Relaxed structures: NbWS4

One point defect at a time was put into NbWS4: Nb vacancy; W-on-Nb antisite; O interstitial. The perfect cell has 24 atoms. Its lattice was held, and the atoms relaxed.

A neutral O interstitial in NbWS4 (P-6m2), 24-atom cell, relaxed in PBE+D3(BJ) (VASP):
{"group": "P3m1", "cell": {"a": 6.449, "c": 11.994}, "sites": [["Nb", "1a", 0, 0, 0.4938], ["Nb", "3d", 0.5096, 0.0192, 0.4888], ["O", "1b", "1/3", "2/3", 0.7277], ["S", "1a", 0, 0, 0.1369], ["S", "1a", 0, 0, 0.8793], ["S", "1b", "1/3", "2/3", 0.3667], ["S", "1b", "1/3", "2/3", 0.6038], ["S", "3d", 0.0015, 0.5008, 0.137], ["S", "3d", 0.3278, 0.1639, 0.3571], ["S", "3d", 0.3334, 0.1667, 0.6267], ["S", "3d", 0.5024, 0.0048, 0.881], ["W", "1b", "1/3", "2/3", 0.0075], ["W", "3d", 0.3335, 0.1668, 0.0091]]}
